Relaxed structures: AuSn

Films of AuSn with (001) faces were cut to different thicknesses. Each has the bulk's composition, and bare surfaces. The in-plane lattice was held at the bulk's, and all atoms relaxed.

AuSn (Pnma), relaxed in PBEsol:
{"group": "Pnma", "cell": {"a": 8.661, "b": 3.552, "c": 5.55}, "sites": [["Au", "4c", 0.0871, 0.25, 0.158], ["Sn", "4c", 0.1556, 0.25, 0.65]]}

The (001) surface of AuSn (Pnma), 5.6 Å film, relaxed in PBEsol:
8
Lattice="8.6619 0 0 0 3.5522 0 0 0 16.8851" pbc="T T F"
Au 3.248 2.664 7.001
Au 7.579 2.664 7
Sn 1.083 0.888 7.068
Sn 5.414 0.888 7.068
Sn 3.248 2.664 9.817
Sn 7.579 2.664 9.817
Au 1.083 0.888 9.885
Au 5.414 0.888 9.885

The (001) surface of AuSn (Pnma), 5.6 Å film, relaxed in r2SCAN:
8
Lattice="8.6017 0 0 0 3.6572 0 0 0 16.8851" pbc="T T F"
Au 3.226 2.743 7.002
Au 7.527 2.743 7.002
Sn 1.075 0.914 7.065
Sn 5.376 0.914 7.065
Sn 3.226 2.743 9.82
Sn 7.527 2.743 9.82
Au 1.075 0.914 9.883
Au 5.376 0.914 9.883

The (001) surface of AuSn (Pnma), 8.3 Å film, relaxed in PBEsol:
12
Lattice="8.6619 0 0 0 3.5522 0 0 0 19.6602" pbc="T T F"
Au 3.347 2.664 6.863
Au 7.678 2.664 6.863
Sn 1.182 0.888 7.077
Sn 5.513 0.888 7.077
Au 1.182 0.888 9.83
Au 5.513 0.888 9.83
Sn 3.347 2.664 9.83
Sn 7.678 2.664 9.831
Sn 1.182 0.888 12.584
Sn 5.513 0.888 12.584
Au 3.347 2.664 12.797
Au 7.678 2.664 12.797

The (001) surface of AuSn (Pnma), 8.3 Å film, relaxed in r2SCAN:
12
Lattice="8.6017 0 0 0 3.6572 0 0 0 19.6602" pbc="T T F"
Au 3.324 2.743 6.849
Au 7.625 2.743 6.849
Sn 1.173 0.914 7.054
Sn 5.474 0.914 7.054
Au 1.173 0.914 9.83
Au 5.474 0.914 9.83
Sn 3.324 2.743 9.83
Sn 7.625 2.743 9.83
Sn 1.173 0.914 12.606
Sn 5.474 0.914 12.606
Au 3.324 2.743 12.811
Au 7.625 2.743 12.811

The (001) surface of AuSn (Pnma), 11.1 Å film, relaxed in PBEsol:
16
Lattice="8.6619 0 0 0 3.5522 0 0 0 22.4353" pbc="T T F"
Sn 5.745 0.888 6.632
Au 7.957 2.664 6.759
Sn 1.418 0.888 7.413
Au 3.621 2.664 7.46
Au 5.136 0.888 9.379
Sn 7.338 2.664 9.458
Au 0.809 0.888 10.144
Sn 3.033 2.664 10.281
Sn 5.629 0.888 12.154
Au 7.853 2.664 12.291
Sn 1.324 0.888 12.977
Au 3.526 2.664 13.056
Au 5.041 0.888 14.975
Sn 7.244 2.664 15.022
Au 0.705 0.888 15.676
Sn 2.917 2.664 15.803
